Crystal record: CuCdSn4O6 (Pm)

CuCdSn4O6 was built from MgCdSn4O6 (Pm; itself made from SnO by substitution) by replacing Mg by Cu.

How was it computed?
We optimised the atoms and lattice with plane-wave r2SCAN in VASP, keeping the symmetry. We then ran the hybrid HSE06 (VASP) on the result. For comparison we relaxed it with PBEsol (Quantum ESPRESSO).

Computing times, on virtual CPUs of a shared AMD EPYC server
Method | k-points | One run
r2SCAN (VASP) | 6×8×4 | not given
PBEsol (Quantum ESPRESSO) | 6×8×4 | 13 min on 16 CPUs
HSE06 (VASP) | 3×5×2 | not given
One run is the wall time to compute the 12-atom cell from scratch, at fixed geometry with those k-points, plus any analysis of its bands, orbitals and charges, which differs between methods.

A machine-learned potential finds that this structure, once disturbed, distorts and gains at least 15 meV per atom. r2SCAN tends to overstate a metal's moments. The density of states is a broadened average over interpolated bands, and can be 20% or more from the value at the Fermi level itself. The spins were started parallel, and another order may lie lower. A review of the runs doubts the spin moment per atom and band gap from HSE06 (VASP), as a missing or small moment may come from starting with too little spin, or none. A review of the runs doubts the spin moment per atom and band gap from HSE06 (VASP), as the run may have ended in a false, metastable or unconverged electronic or spin state.

What does the calculation predict?
Property | r2SCAN | HSE06 | PBEsol
Formation energy (eV/atom) | −1.177 | n/a | n/a
Spin moment per atom (μB) | 0.07 | 0.00 | 0.01
Volume per atom (Å³) | 17.85 | n/a | n/a
Density of states within 0.4 eV of E_F (states/eV per atom) | 0.11 | n/a | 0.16

It has no band gap in r2SCAN, and the states at the Fermi level are mainly Cu d, O p and Sn s. The machine-learned potential MACE-MPA-0 has no result, as it relaxes the crystal to another structure.

Where are the atoms?
The crystal is monoclinic (Pm). Its primitive cell in extended XYZ format, in Å:
12
Lattice="5.6623 0 0.1954 0 3.9812 0 0.0333 0 9.5017" pbc="T T T"
O 0.649 1.991 7.825
O 5.268 0 9.638
O 2.963 1.991 4.987
O 1.741 0 6.135
O 4.931 1.991 1.752
O 4.013 0 3.398
Cu 3.674 1.991 3.208
Cd 1.615 0 8.364
Sn 3.79 0 5.558
Sn 4.503 1.991 9.148
Sn 0.171 0 2.024
Sn 0.887 1.991 5.648